Relaxed structures: NiBiF5

In NiBiF5, one Bi atom in 4 was replaced by Si, Sn or Pb. All runs used one cell of 28 atoms, in which the atoms and the lattice relaxed.

NiBiF5 (C2/c), spin-polarized, not the ground state, relaxed in r2SCAN:
{"group": "C2/c", "cell": {"a": 9.156, "b": 6.632, "c": 7.716, "beta": 115.03}, "sites": [["Bi", "4e", 0, 0.4442, 0.25], ["F", "4e", 0, 0.0877, 0.25], ["F", "8f", 0.0071, 0.303, 0.9631], ["F", "8f", 0.2353, 0.0157, 0.6208], ["Ni", "4a", 0, 0, 0]]}

Si substituting for Bi in NiBiF5 (C2/c), 1 in 4, spin-polarized, not the ground state, relaxed in r2SCAN:
28
Lattice="0 -6.6057 0 1.3298 3.3029 6.8587 -9.2749 0 0.0258" pbc="T T T"
Ni -4.564 -3.148 0.054
F -0.215 -1.96 0.271
F -4.768 -5.427 0.703
F -2.841 -3.184 0.972
F -6.65 -0.522 1.011
Bi -0.827 -3.598 1.718
F -5.464 -2.814 1.731
Si -5.464 0.18 1.731
F -0.827 0.56 1.718
F -8.088 -3.184 2.489
F -4.279 -0.522 2.45
F -6.161 1.179 2.759
F -1.439 -1.96 3.165
Ni -6.365 -3.148 3.408
Ni -1.4 0.036 3.569
F -1.899 -4.565 3.733
F -6.471 -1.193 3.812
F -4.716 -3.75 4.287
F 0.472 0.265 4.336
Bi -2.722 -2.943 5.016
F -7.283 -3.8 5.08
F -2.316 -0.497 5.24
Bi -6.877 0.36 5.304
F -0.796 -3.038 5.958
F -4.883 -0.447 6.033
F -3.128 2.109 6.508
F -7.7 -1.262 6.587
Ni 1.076 -3.267 6.726

Si substituting for Bi in NiBiF5 (C2/c), 1 in 4, spin-polarized, not the ground state, relaxed in PBEsol:
28
Lattice="0 -6.6402 0 1.3844 3.3201 6.885 -9.2009 0 -0.0624" pbc="T T T"
Ni -4.577 -3.154 0.018
F -0.111 -1.971 0.297
F -4.876 -5.465 0.584
F -2.798 -3.443 0.793
F -6.719 -0.481 1.051
Bi -0.804 -3.661 1.713
F -5.404 -2.672 1.682
Si -5.404 0.102 1.682
F -0.804 0.579 1.713
F -4.09 -0.481 2.313
F -8.011 -3.443 2.572
F -5.933 1.175 2.78
F -1.497 -1.971 3.13
Ni -6.232 -3.154 3.346
Ni -1.475 0.011 3.519
F -6.337 -1.171 3.639
F -1.852 -4.625 3.692
F -4.486 -3.418 4.175
F 0.301 0.168 4.389
F -6.969 -3.861 5.105
Bi -2.525 -2.965 5.087
F -2.455 -0.541 5.144
Bi -6.899 0.355 5.163
F -0.525 -3.152 5.923
F -4.939 -0.098 6.074
F -7.572 -1.305 6.557
F -3.087 2.149 6.611
Ni 1.251 -3.309 6.793

Si substituting for Bi in NiBiF5 (C2/c), 1 in 4, spin-polarized, not the ground state, relaxed in HSE06:
28
Lattice="0 -6.7092 0 1.3929 3.3546 6.9965 -9.3045 0 -0.0534" pbc="T T T"
Ni -4.59 -3.164 0
F -0.149 -2.007 0.31
F -4.863 -5.512 0.623
F -2.82 -3.382 0.859
F -6.668 -0.518 1.082
Bi -0.815 -3.66 1.742
F -5.467 -2.903 1.716
Si -5.467 0.223 1.716
F -0.815 0.623 1.742
F -4.266 -0.518 2.35
F -8.114 -3.382 2.572
F -6.071 1.197 2.808
F -1.481 -2.007 3.174
Ni -6.344 -3.164 3.431
Ni -1.429 0.028 3.588
F -1.858 -4.615 3.753
F -6.469 -1.235 3.88
F -4.612 -3.585 4.252
F 0.432 0.202 4.484
F -7.155 -3.887 5.147
Bi -2.596 -3.011 5.09
F -2.387 -0.533 5.281
Bi -6.946 0.344 5.338
F -0.669 -3.153 5.998
F -4.929 -0.23 6.176
F -3.072 2.12 6.548
F -7.683 -1.261 6.675
Ni 1.192 -3.327 6.893

Sn substituting for Bi in NiBiF5 (C2/c), 1 in 4, spin-polarized, not the ground state, relaxed in r2SCAN:
28
Lattice="0 -6.5926 0 1.2997 3.2963 6.91 -9.0839 0 0.0272" pbc="T T T"
Ni -4.598 -3.276 0.027
Ni -8.999 -0.005 0.044
F -0.111 -2.001 0.281
F -4.811 -5.293 0.354
F -2.781 -3.455 0.737
F -7.273 -0.103 0.984
Bi -0.811 -3.663 1.731
F -5.353 -2.616 1.744
Sn -5.353 -0.301 1.744
F -0.811 0.563 1.731
F -3.432 -0.103 2.505
F -7.924 -3.455 2.752
F -5.894 1.299 3.135
F -1.51 -2.001 3.181
Ni -1.706 -0.005 3.445
Ni -6.107 -3.276 3.462
F -1.852 -4.596 3.723
F -6.305 -1.27 3.717
F -4.314 -3.178 4.236
F 0.003 0.016 4.385
F -2.613 -0.569 5.141
Bi -2.396 -2.928 5.241
Bi -7.009 0.368 5.158
F -6.792 -3.865 5.258
F -0.324 -3.28 5.987
F -5.091 0.118 6.163
F -7.553 -1.3 6.676
F -3.1 2.026 6.682

Sn substituting for Bi in NiBiF5 (C2/c), 1 in 4, spin-polarized, not the ground state, relaxed in PBEsol:
28
Lattice="0 -6.5861 0 1.3087 3.2931 6.9176 -9.0473 0 0.0085" pbc="T T T"
Ni -4.559 -3.273 0.026
Ni -8.977 -0.013 0.025
F -0.148 -1.998 0.247
F -4.755 -5.282 0.339
F -2.774 -3.427 0.774
F -7.227 -0.179 0.91
Bi -0.804 -3.672 1.73
F -5.327 -2.594 1.735
Sn -5.327 -0.329 1.735
F -0.804 0.562 1.73
F -3.428 -0.179 2.56
F -7.881 -3.427 2.695
F -5.9 1.305 3.13
F -1.46 -1.998 3.214
Ni -6.096 -3.273 3.443
Ni -1.677 -0.013 3.445
F -1.858 -4.608 3.691
F -6.277 -1.264 3.66
F -4.341 -3.167 4.256
F 0.055 0.104 4.342
F -6.825 -3.885 5.22
Bi -2.398 -2.924 5.233
F -2.522 -0.592 5.167
Bi -6.948 0.37 5.154
F -0.353 -3.189 6.036
F -5.005 0.126 6.131
F -7.488 -1.315 6.696
F -3.069 2.029 6.727

Pb substituting for Bi in NiBiF5 (C2/c), 1 in 4, spin-polarized, not the ground state, relaxed in r2SCAN:
28
Lattice="0 -6.6289 0 1.3052 3.3145 6.9803 -9.1406 0 0.0307" pbc="T T T"
Ni -0.017 0 0.017
F -4.728 -5.3 0.15
F -0.244 -1.987 0.29
F -2.816 -3.429 0.844
F -7.469 -0.138 0.846
Bi -0.816 -3.66 1.749
F -0.816 0.548 1.749
F -5.387 -2.819 1.764
Pb -5.387 -0.38 1.764
F -7.957 -3.429 2.685
F -3.304 -0.138 2.683
F -1.389 -1.987 3.208
F -6.045 1.329 3.379
Ni -6.214 -3.308 3.538
Ni -1.616 0 3.481
F -1.831 -4.639 3.727
F -6.453 -1.335 3.864
F 0.108 0.147 4.289
F -4.471 -3.182 4.405
F -2.406 -0.548 5.211
Bi -7.004 0.359 5.246
F -7.062 -3.863 5.298
Bi -2.463 -2.956 5.263
F -4.997 0.133 6.103
F -0.436 -3.168 6.189
F -3.014 1.979 6.645
F -7.637 -1.324 6.782
Ni -3.253 0.007 6.97

Pb substituting for Bi in NiBiF5 (C2/c), 1 in 4, spin-polarized, not the ground state, relaxed in PBEsol:
28
Lattice="0 -6.639 0 1.3156 3.3195 6.9648 -9.1098 0 0.0113" pbc="T T T"
Ni -0.026 0.003 0.013
F -4.712 -5.291 0.122
F -0.239 -1.988 0.263
F -2.806 -3.442 0.826
F -7.463 -0.128 0.814
Bi -0.81 -3.666 1.743
F -5.365 -2.846 1.748
Pb -5.365 -0.386 1.748
F -0.81 0.565 1.743
F -7.924 -3.442 2.67
F -3.266 -0.128 2.683
F -1.381 -1.988 3.222
F -6.018 1.348 3.375
Ni -6.188 -3.317 3.516
Ni -1.594 0.003 3.473
F -1.795 -4.642 3.706
F -6.429 -1.357 3.845
F 0.126 0.152 4.275
F -4.451 -3.181 4.368
Bi -2.445 -2.96 5.242
F -2.374 -0.556 5.197
Bi -6.969 0.359 5.219
F -7.04 -3.876 5.264
F -4.963 0.139 6.093
F -0.43 -3.168 6.175
F -2.985 1.962 6.616
F -7.618 -1.322 6.755
Ni -3.226 0.002 6.945
